Relaxed structures: Fe2Sb3

In Fe2Sb3, every Fe atom was replaced by Mo or Ru. Each began in the structure of Fe2Sb3, and the atoms and the lattice relaxed within its symmetry.

Fe2Sb3 (R-3c), spin-polarized, relaxed in r2SCAN (VASP) (doubtful):
{"group": "R-3c", "cell": {"a": 6.691, "c": 16.178}, "sites": [["Fe", "12c", 0, 0, 0.1732], ["Sb", "18e", 0, 0.3501, 0.75]]}

Fe2Sb3 (R-3c), spin-polarized, relaxed in HSE12 (our DFT code) (doubtful):
{"group": "R-3c", "cell": {"a": 6.921, "c": 16.27}, "sites": [["Fe", "12c", 0, 0, 0.1713], ["Sb", "18e", 0, 0.3459, 0.75]]}

Mo2Sb3 (R-3c), relaxed in HSE06 (our DFT code):
{"group": "R-3c", "cell": {"a": 6.128, "c": 20.577}, "sites": [["Mo", "12c", 0, 0, 0.1694], ["Sb", "18e", 0, 0.3539, 0.25]]}

Mo2Sb3 (R-3c), relaxed in HSE12 (our DFT code):
{"group": "R-3c", "cell": {"a": 6.104, "c": 20.626}, "sites": [["Mo", "12c", 0, 0, 0.1691], ["Sb", "18e", 0, 0.3527, 0.25]]}

Ru2Sb3 (R-3c), unstable to distortion according to a learned potential, relaxed in r2SCAN (VASP):
{"group": "R-3c", "cell": {"a": 6.648, "c": 16.947}, "sites": [["Ru", "12c", 0, 0, 0.1673], ["Sb", "18e", 0, 0.344, 0.25]]}

Ru2Sb3 (R-3c), unstable to distortion according to a learned potential, relaxed in HSE06 (our DFT code):
{"group": "R-3c", "cell": {"a": 6.597, "c": 16.856}, "sites": [["Ru", "12c", 0, 0, 0.1677], ["Sb", "18e", 0, 0.3446, 0.75]]}

Ru2Sb3 (R-3c), unstable to distortion according to a learned potential, relaxed in HSE12 (our DFT code):
{"group": "R-3c", "cell": {"a": 6.585, "c": 16.822}, "sites": [["Ru", "12c", 0, 0, 0.1677], ["Sb", "18e", 0, 0.3446, 0.25]]}

Ru2Sb3 (R-3c), held on the lattice of Fe2Sb3, relaxed in PBEsol (our DFT code):
{"group": "R-3c", "cell": {"a": 6.366, "c": 16.029}, "sites": [["Ru", "12c", 0, 0, 0.1685], ["Sb", "18e", 0, 0.3517, 0.25]]}

Ru2Sb3 (R-3c), held on the lattice of Fe2Sb3, relaxed in r2SCAN (VASP):
{"group": "R-3c", "cell": {"a": 6.692, "c": 16.181}, "sites": [["Ru", "12c", 0, 0, 0.1662], ["Sb", "18e", 0, 0.3451, 0.75]]}

Ru2Sb3 (R-3c), held on the lattice of Fe2Sb3, relaxed in HSE06 (our DFT code):
{"group": "R-3c", "cell": {"a": 6.883, "c": 16.235}, "sites": [["Ru", "12c", 0, 0, 0.166], ["Sb", "18e", 0, 0.3423, 0.75]]}

Ru2Sb3 (R-3c), held on the lattice of Fe2Sb3, relaxed in HSE12 (our DFT code):
{"group": "R-3c", "cell": {"a": 6.966, "c": 16.373}, "sites": [["Ru", "12c", 0, 0, 0.1662], ["Sb", "18e", 0, 0.3409, 0.75]]}
